Relaxed structures: Sn2Pt2S5Se3

One point defect at a time was put into Sn2Pt2S5Se3: S vacancy (site 1 of 5); S-on-Pt antisite (next to 6 S); Se-on-Pt antisite (next to 6 S). The perfect cell has 36 atoms. Its lattice was held, and the atoms relaxed.

Sn2Pt2S5Se3 (P3m1), relaxed in HSE06+D3 (VASP):
{"group": "P3m1", "cell": {"a": 3.645, "c": 22.739}, "sites": [["Pt", "1a", 0, 0, 0.2632], ["Pt", "1a", 0, 0, 0.4874], ["S", "1b", "1/3", "2/3", 0.2125], ["S", "1b", "1/3", "2/3", 0.6674], ["S", "1c", "2/3", "1/3", 0.0839], ["S", "1c", "2/3", "1/3", 0.3136], ["S", "1c", "2/3", "1/3", 0.5391], ["Se", "1b", "1/3", "2/3", 0.4306], ["Se", "1b", "1/3", "2/3", 0.9489], ["Se", "1c", "2/3", "1/3", 0.8024], ["Sn", "1a", 0, 0, 0.0198], ["Sn", "1a", 0, 0, 0.7313]]}

Sn2Pt2S5Se3 (P3m1), relaxed in rev-vdW-DF2 (VASP):
{"group": "P3m1", "cell": {"a": 3.7, "c": 21.751}, "sites": [["Pt", "1a", 0, 0, 0.2629], ["Pt", "1a", 0, 0, 0.4878], ["S", "1b", "1/3", "2/3", 0.09], ["S", "1b", "1/3", "2/3", 0.3162], ["S", "1b", "1/3", "2/3", 0.5424], ["S", "1c", "2/3", "1/3", 0.2092], ["S", "1c", "2/3", "1/3", 0.6614], ["Se", "1b", "1/3", "2/3", 0.8056], ["Se", "1c", "2/3", "1/3", 0.4277], ["Se", "1c", "2/3", "1/3", 0.9458], ["Sn", "1a", 0, 0, 0.0215], ["Sn", "1a", 0, 0, 0.7297]]}

A neutral S vacancy (site 1 of 5) in Sn2Pt2S5Se3 (P3m1), 36-atom cell, relaxed in HSE06+D3 (VASP):
35
Lattice="5.4681 3.157 0 0 -6.314 0 0 0 -22.7385" pbc="T T T"
Se 0.028 -4.225 -21.6
Se 1.849 -1.063 -21.593
Se 3.668 2.087 -21.593
Se 0.14 -2.367 -18.363
Se 3.943 -2.095 -18.363
Se 2.185 0.843 -17.903
Sn 2.153 -3.089 -16.872
Sn 0.106 -0.32 -16.872
Sn 3.96 -0.182 -16.032
S 3.81 -3.868 -15.156
S 1.609 -1.365 -15.156
S 1.711 -5.197 -12.308
S 3.541 -2.024 -12.291
S 5.346 1.102 -12.291
Pt 1.71 -3.092 -11.124
Pt 5.356 -3.092 -11.124
Pt 3.532 0.066 -11.106
Se 3.536 -4.136 -9.826
Se 1.704 -0.994 -9.826
Se 5.361 -0.991 -9.832
S 1.748 -5.219 -7.143
S 3.571 -2.06 -7.142
S 5.392 1.095 -7.142
Pt 1.748 -3.114 -5.997
Pt 5.394 -3.114 -5.997
Pt 3.571 0.043 -5.996
S 3.572 -4.166 -4.843
S 1.749 -1.01 -4.843
S 5.395 -1.01 -4.844
S 0.017 -2.113 -1.928
S 3.661 -2.115 -1.928
S 1.837 1.044 -1.933
Sn 1.845 -3.169 -0.468
Sn 0.021 -0.013 -0.468
Sn 3.662 -0.01 -0.47

A neutral S vacancy (site 1 of 5) in Sn2Pt2S5Se3 (P3m1), 36-atom cell, relaxed in rev-vdW-DF2 (VASP):
35
Lattice="5.5497 3.2041 0 0 -6.4082 0 0 0 -21.751" pbc="T T T"
Se 0.039 -4.295 -20.603
Se 1.885 -1.08 -20.587
Se 3.727 2.111 -20.587
Se 0.109 -2.396 -17.629
Se 3.979 -2.1 -17.629
Se 2.241 0.842 -17.21
Sn 2.167 -3.155 -16.126
Sn 0.116 -0.299 -16.126
Sn 4.023 -0.187 -15.249
S 3.852 -3.945 -14.384
S 1.643 -1.364 -14.384
S 1.736 -5.274 -11.835
S 3.6 -2.044 -11.805
S 5.42 1.108 -11.805
Pt 1.738 -3.139 -10.629
Pt 5.438 -3.14 -10.629
Pt 3.585 0.066 -10.602
Se 3.592 -4.196 -9.312
Se 1.73 -1.013 -9.312
Se 5.445 -1.008 -9.322
S 1.775 -5.297 -6.893
S 3.625 -2.091 -6.891
S 5.473 1.11 -6.891
Pt 1.776 -3.162 -5.733
Pt 5.476 -3.162 -5.733
Pt 3.626 0.042 -5.731
S 3.629 -4.229 -4.564
S 1.777 -1.028 -4.564
S 5.478 -1.026 -4.566
S 0.013 -2.142 -1.976
S 3.712 -2.145 -1.976
S 1.857 1.064 -1.985
Sn 1.875 -3.216 -0.485
Sn 0.023 -0.016 -0.485
Sn 3.715 -0.009 -0.489

A neutral S vacancy (site 1 of 5) in Sn2Pt2S5Se3 (P3m1), 36-atom cell, relaxed in r2SCAN+D3(BJ) (VASP):
35
Lattice="5.4959 3.1731 0 0 -6.3461 0 0 0 -22.374" pbc="T T T"
Se 0.035 -4.251 -21.211
Se 1.866 -1.071 -21.201
Se 3.692 2.092 -21.201
Se 0.137 -2.368 -18.094
Se 3.951 -2.108 -18.094
Se 2.193 0.849 -17.66
Sn 2.152 -3.114 -16.599
Sn 0.109 -0.307 -16.599
Sn 3.978 -0.181 -15.763
S 3.815 -3.91 -14.881
S 1.63 -1.349 -14.881
S 1.716 -5.222 -12.18
S 3.559 -2.027 -12.155
S 5.367 1.104 -12.155
Pt 1.716 -3.106 -10.976
Pt 5.38 -3.107 -10.976
Pt 3.547 0.068 -10.954
Se 3.552 -4.154 -9.664
Se 1.709 -0.999 -9.664
Se 5.388 -0.995 -9.672
S 1.758 -5.246 -7.042
S 3.59 -2.071 -7.041
S 5.421 1.099 -7.041
Pt 1.759 -3.131 -5.883
Pt 5.423 -3.131 -5.883
Pt 3.591 0.042 -5.88
S 3.593 -4.188 -4.712
S 1.759 -1.017 -4.712
S 5.424 -1.017 -4.713
S 0.019 -2.125 -1.918
S 3.682 -2.127 -1.918
S 1.847 1.049 -1.925
Sn 3.684 -0.012 -0.453
Sn 1.859 -3.188 -0.448
Sn 0.026 -0.016 -0.448

A neutral S-on-Pt antisite (next to 6 S) in Sn2Pt2S5Se3 (P3m1), 36-atom cell, relaxed in HSE06+D3 (VASP):
{"group": "P31m", "cell": {"a": 6.314, "c": 22.739}, "sites": [["Pt", "1a", 0, 0, 0.4897], ["Pt", "2b", "1/3", "2/3", 0.2629], ["Pt", "2b", "1/3", "2/3", 0.4894], ["S", "1a", 0, 0, 0.2629], ["S", "3c", 0, 0.3334, 0.0815], ["S", "3c", 0, 0.3336, 0.5411], ["S", "3c", 0, 0.3444, 0.3158], ["S", "3c", 0, 0.6642, 0.2103], ["S", "3c", 0, 0.6667, 0.6679], ["Se", "3c", 0, 0.3334, 0.8028], ["Se", "3c", 0, 0.6666, 0.9465], ["Se", "3c", 0, 0.667, 0.4326], ["Sn", "1a", 0, 0, 0.0173], ["Sn", "1a", 0, 0, 0.7318], ["Sn", "2b", "1/3", "2/3", 0.0174], ["Sn", "2b", "1/3", "2/3", 0.7317]]}

A neutral S-on-Pt antisite (next to 6 S) in Sn2Pt2S5Se3 (P3m1), 36-atom cell, relaxed in rev-vdW-DF2 (VASP):
{"group": "P31m", "cell": {"a": 6.408, "c": 21.751}, "sites": [["Pt", "1a", 0, 0, 0.4882], ["Pt", "2b", "1/3", "2/3", 0.2638], ["Pt", "2b", "1/3", "2/3", 0.4879], ["S", "1a", 0, 0, 0.2635], ["S", "3c", 0, 0.3318, 0.0896], ["S", "3c", 0, 0.333, 0.5424], ["S", "3c", 0, 0.344, 0.3201], ["S", "3c", 0, 0.6574, 0.2074], ["S", "3c", 0, 0.6668, 0.6608], ["Se", "3c", 0, 0.3333, 0.805], ["Se", "3c", 0, 0.6648, 0.9453], ["Se", "3c", 0, 0.6663, 0.4277], ["Sn", "1a", 0, 0, 0.0201], ["Sn", "1a", 0, 0, 0.7292], ["Sn", "2b", "1/3", "2/3", 0.0214], ["Sn", "2b", "1/3", "2/3", 0.7291]]}

A neutral S-on-Pt antisite (next to 6 S) in Sn2Pt2S5Se3 (P3m1), 36-atom cell, relaxed in r2SCAN+D3(BJ) (VASP):
{"group": "P31m", "cell": {"a": 6.346, "c": 22.374}, "sites": [["Pt", "1a", 0, 0, 0.4901], ["Pt", "2b", "1/3", "2/3", 0.2623], ["Pt", "2b", "1/3", "2/3", 0.4899], ["S", "1a", 0, 0, 0.262], ["S", "3c", 0, 0.3326, 0.0834], ["S", "3c", 0, 0.3333, 0.5431], ["S", "3c", 0, 0.3435, 0.3168], ["S", "3c", 0, 0.6587, 0.2076], ["S", "3c", 0, 0.6667, 0.6663], ["Se", "3c", 0, 0.3333, 0.8043], ["Se", "3c", 0, 0.666, 0.9453], ["Se", "3c", 0, 0.6667, 0.4316], ["Sn", "1a", 0, 0, 0.0174], ["Sn", "1a", 0, 0, 0.7316], ["Sn", "2b", "1/3", "2/3", 0.0179], ["Sn", "2b", "1/3", "2/3", 0.7317]]}

A neutral Se-on-Pt antisite (next to 6 S) in Sn2Pt2S5Se3 (P3m1), 36-atom cell, relaxed in HSE06+D3 (VASP):
{"group": "P31m", "cell": {"a": 6.314, "c": 22.739}, "sites": [["Pt", "1a", 0, 0, 0.491], ["Pt", "2b", "1/3", "2/3", 0.2644], ["Pt", "2b", "1/3", "2/3", 0.4906], ["S", "3c", 0, 0.332, 0.0793], ["S", "3c", 0, 0.3338, 0.5424], ["S", "3c", 0, 0.3448, 0.3184], ["S", "3c", 0, 0.6471, 0.2095], ["S", "3c", 0, 0.667, 0.6679], ["Se", "1a", 0, 0, 0.2629], ["Se", "3c", 0, 0.3339, 0.8028], ["Se", "3c", 0, 0.6656, 0.9443], ["Se", "3c", 0, 0.6672, 0.434], ["Sn", "1a", 0, 0, 0.0147], ["Sn", "1a", 0, 0, 0.732], ["Sn", "2b", "1/3", "2/3", 0.0154], ["Sn", "2b", "1/3", "2/3", 0.7316]]}

A neutral Se-on-Pt antisite (next to 6 S) in Sn2Pt2S5Se3 (P3m1), 36-atom cell, relaxed in rev-vdW-DF2 (VASP):
{"group": "P31m", "cell": {"a": 6.408, "c": 21.751}, "sites": [["Pt", "1a", 0, 0, 0.491], ["Pt", "2b", "1/3", "2/3", 0.2635], ["Pt", "2b", "1/3", "2/3", 0.4903], ["S", "3c", 0, 0.33, 0.087], ["S", "3c", 0, 0.3337, 0.5449], ["S", "3c", 0, 0.3494, 0.3212], ["S", "3c", 0, 0.6489, 0.2054], ["S", "3c", 0, 0.6668, 0.6613], ["Se", "1a", 0, 0, 0.2626], ["Se", "3c", 0, 0.3333, 0.8053], ["Se", "3c", 0, 0.6636, 0.9428], ["Se", "3c", 0, 0.6675, 0.4303], ["Sn", "1a", 0, 0, 0.017], ["Sn", "1a", 0, 0, 0.7295], ["Sn", "2b", "1/3", "2/3", 0.0192], ["Sn", "2b", "1/3", "2/3", 0.7294]]}

A neutral Se-on-Pt antisite (next to 6 S) in Sn2Pt2S5Se3 (P3m1), 36-atom cell, relaxed in r2SCAN+D3(BJ) (VASP):
{"group": "P31m", "cell": {"a": 6.346, "c": 22.374}, "sites": [["Pt", "1a", 0, 0, 0.4919], ["Pt", "2b", "1/3", "2/3", 0.2628], ["Pt", "2b", "1/3", "2/3", 0.4912], ["S", "3c", 0, 0.3314, 0.0817], ["S", "3c", 0, 0.3341, 0.5444], ["S", "3c", 0, 0.3491, 0.3187], ["S", "3c", 0, 0.6492, 0.2064], ["S", "3c", 0, 0.6669, 0.6662], ["Se", "1a", 0, 0, 0.2621], ["Se", "3c", 0, 0.3335, 0.8041], ["Se", "3c", 0, 0.6651, 0.9437], ["Se", "3c", 0, 0.6678, 0.4331], ["Sn", "1a", 0, 0, 0.0153], ["Sn", "1a", 0, 0, 0.7317], ["Sn", "2b", "1/3", "2/3", 0.0165], ["Sn", "2b", "1/3", "2/3", 0.7315]]}
